Relaxed structures: Cu4Ni2SiGeO10

A uniaxial stress strained Cu4Ni2SiGeO10 along [001]. Positive strain is tensile. Indices refer to the conventional cell of the ordered crystal (Cm). The atoms and the rest of the lattice relaxed, so that the only stress is the imposed one.

Cu4Ni2SiGeO10 (Cm), +0.75% uniaxial strain along [001], spin-polarized, relaxed in r2SCAN:
{"group": "Cm", "cell": {"a": 9.425, "b": 6.245, "c": 8.021, "beta": 118.9}, "sites": [["Cu", "2a", 0.1121, 0, 0.1985], ["Cu", "2a", 0.3885, 0.5, 0.8019], ["Cu", "4b", 0.2491, 0.2523, 0.0019], ["Ge", "2a", 0.2766, 0, 0.6509], ["Ni", "4b", 0.4998, 0.2391, 0.496], ["O", "2a", 0.0654, 0.5, 0.3708], ["O", "2a", 0.0962, 0, 0.4242], ["O", "2a", 0.1284, 0, 0.9711], ["O", "2a", 0.3731, 0.5, 0.0316], ["O", "2a", 0.3946, 0.5, 0.5672], ["O", "2a", 0.4496, 0, 0.6284], ["O", "4b", 0.2363, 0.2328, 0.7448], ["O", "4b", 0.2578, 0.2824, 0.2579], ["Si", "2a", 0.2294, 0.5, 0.3541]]}

Cu4Ni2SiGeO10 (Cm), +0.75% uniaxial strain along [001], spin-polarized, relaxed in PBEsol (doubtful):
{"group": "Cm", "cell": {"a": 9.428, "b": 6.175, "c": 7.993, "beta": 118.34}, "sites": [["Cu", "2a", 0.1073, 0, 0.1972], ["Cu", "2a", 0.3928, 0.5, 0.8018], ["Cu", "4b", 0.2486, 0.2525, 0.002], ["Ge", "2a", 0.2742, 0, 0.65], ["Ni", "4b", 0.0005, 0.2604, 0.4964], ["O", "2a", 0.0686, 0.5, 0.3742], ["O", "2a", 0.0927, 0, 0.4227], ["O", "2a", 0.1264, 0, 0.9707], ["O", "2a", 0.3741, 0.5, 0.0306], ["O", "2a", 0.3987, 0.5, 0.5688], ["O", "2a", 0.448, 0, 0.6258], ["O", "4b", 0.2293, 0.2379, 0.7424], ["O", "4b", 0.2637, 0.2781, 0.2603], ["Si", "2a", 0.2328, 0.5, 0.3558]]}

Cu4Ni2SiGeO10 (Cm), +1.5% uniaxial strain along [001], spin-polarized, relaxed in r2SCAN:
{"group": "Cm", "cell": {"a": 9.416, "b": 6.235, "c": 8.08, "beta": 119.17}, "sites": [["Cu", "2a", 0.1125, 0, 0.1991], ["Cu", "2a", 0.3882, 0.5, 0.8015], ["Cu", "4b", 0.2491, 0.2522, 0.002], ["Ge", "2a", 0.277, 0, 0.6509], ["Ni", "4b", 0.4997, 0.2391, 0.4959], ["O", "2a", 0.0648, 0.5, 0.3705], ["O", "2a", 0.0963, 0, 0.424], ["O", "2a", 0.1287, 0, 0.9724], ["O", "2a", 0.3729, 0.5, 0.0305], ["O", "2a", 0.3944, 0.5, 0.5673], ["O", "2a", 0.45, 0, 0.6281], ["O", "4b", 0.2367, 0.2322, 0.7451], ["O", "4b", 0.2575, 0.2828, 0.2578], ["Si", "2a", 0.229, 0.5, 0.3541]]}

Cu4Ni2SiGeO10 (Cm), +1.5% uniaxial strain along [001], spin-polarized, relaxed in PBEsol (doubtful):
{"group": "Cm", "cell": {"a": 9.416, "b": 6.164, "c": 8.053, "beta": 118.63}, "sites": [["Cu", "2a", 0.1076, 0, 0.1979], ["Cu", "2a", 0.3926, 0.5, 0.8014], ["Cu", "4b", 0.2487, 0.2525, 0.0021], ["Ge", "2a", 0.2746, 0, 0.65], ["Ni", "4b", 0.0004, 0.2605, 0.4964], ["O", "2a", 0.068, 0.5, 0.3741], ["O", "2a", 0.0928, 0, 0.4224], ["O", "2a", 0.1268, 0, 0.9722], ["O", "2a", 0.3739, 0.5, 0.0294], ["O", "2a", 0.3986, 0.5, 0.569], ["O", "2a", 0.4483, 0, 0.6254], ["O", "4b", 0.2297, 0.2374, 0.7426], ["O", "4b", 0.2633, 0.2784, 0.2602], ["Si", "2a", 0.2324, 0.5, 0.3558]]}

Cu4Ni2SiGeO10 (Cm), +2.25% uniaxial strain along [001], spin-polarized, relaxed in r2SCAN:
{"group": "Cm", "cell": {"a": 9.407, "b": 6.226, "c": 8.14, "beta": 119.44}, "sites": [["Cu", "2a", 0.113, 0, 0.1996], ["Cu", "2a", 0.3878, 0.5, 0.8011], ["Cu", "4b", 0.2492, 0.2521, 0.002], ["Ge", "2a", 0.2774, 0, 0.6508], ["Ni", "4b", 0.4996, 0.239, 0.4959], ["O", "2a", 0.0642, 0.5, 0.3703], ["O", "2a", 0.0965, 0, 0.4237], ["O", "2a", 0.1289, 0, 0.9736], ["O", "2a", 0.3726, 0.5, 0.0295], ["O", "2a", 0.3942, 0.5, 0.5674], ["O", "2a", 0.4504, 0, 0.6279], ["O", "4b", 0.2371, 0.2316, 0.7454], ["O", "4b", 0.2572, 0.2831, 0.2577], ["Si", "2a", 0.2286, 0.5, 0.3541]]}

Cu4Ni2SiGeO10 (Cm), +2.25% uniaxial strain along [001], spin-polarized, relaxed in PBEsol (doubtful):
{"group": "Cm", "cell": {"a": 9.405, "b": 6.153, "c": 8.112, "beta": 118.91}, "sites": [["Cu", "2a", 0.1079, 0, 0.1985], ["Cu", "2a", 0.3925, 0.5, 0.801], ["Cu", "4b", 0.2489, 0.2524, 0.0021], ["Ge", "2a", 0.2749, 0, 0.6498], ["Ni", "4b", 0.0004, 0.2605, 0.4963], ["O", "2a", 0.0674, 0.5, 0.374], ["O", "2a", 0.0927, 0, 0.4221], ["O", "2a", 0.1271, 0, 0.9736], ["O", "2a", 0.3736, 0.5, 0.0282], ["O", "2a", 0.3986, 0.5, 0.5691], ["O", "2a", 0.4487, 0, 0.6251], ["O", "4b", 0.23, 0.237, 0.7427], ["O", "4b", 0.263, 0.2786, 0.2603], ["Si", "2a", 0.2321, 0.5, 0.3559]]}

Cu4Ni2SiGeO10 (Cm), +2.25% uniaxial strain along [001], other dimensions held, spin-polarized, relaxed in r2SCAN:
{"group": "Cm", "cell": {"a": 9.484, "b": 6.255, "c": 8.14, "beta": 119.17}, "sites": [["Cu", "2a", 0.112, 0, 0.1991], ["Cu", "2a", 0.3881, 0.5, 0.8012], ["Cu", "4b", 0.2492, 0.252, 0.0021], ["Ge", "2a", 0.2761, 0, 0.6496], ["Ni", "4b", 0.4998, 0.239, 0.4959], ["O", "2a", 0.0675, 0.5, 0.3733], ["O", "2a", 0.0962, 0, 0.4239], ["O", "2a", 0.1289, 0, 0.9738], ["O", "2a", 0.3723, 0.5, 0.0291], ["O", "2a", 0.3946, 0.5, 0.5672], ["O", "2a", 0.4472, 0, 0.6249], ["O", "4b", 0.237, 0.2314, 0.7451], ["O", "4b", 0.2577, 0.2834, 0.2582], ["Si", "2a", 0.23, 0.5, 0.3552]]}

Cu4Ni2SiGeO10 (Cm), +2.25% uniaxial strain along [001], other dimensions held, spin-polarized, relaxed in PBEsol (doubtful):
{"group": "Cm", "cell": {"a": 9.487, "b": 6.187, "c": 8.112, "beta": 118.59}, "sites": [["Cu", "2a", 0.1066, 0, 0.1977], ["Cu", "2a", 0.3929, 0.5, 0.8013], ["Cu", "4b", 0.2487, 0.2523, 0.0021], ["Ge", "2a", 0.2735, 0, 0.6484], ["Ni", "4b", 0.0005, 0.2604, 0.4965], ["O", "2a", 0.0709, 0.5, 0.3773], ["O", "2a", 0.0925, 0, 0.4223], ["O", "2a", 0.127, 0, 0.9738], ["O", "2a", 0.3732, 0.5, 0.0277], ["O", "2a", 0.3989, 0.5, 0.569], ["O", "2a", 0.4455, 0, 0.622], ["O", "4b", 0.23, 0.2365, 0.7424], ["O", "4b", 0.2635, 0.2791, 0.2607], ["Si", "2a", 0.2335, 0.5, 0.357]]}
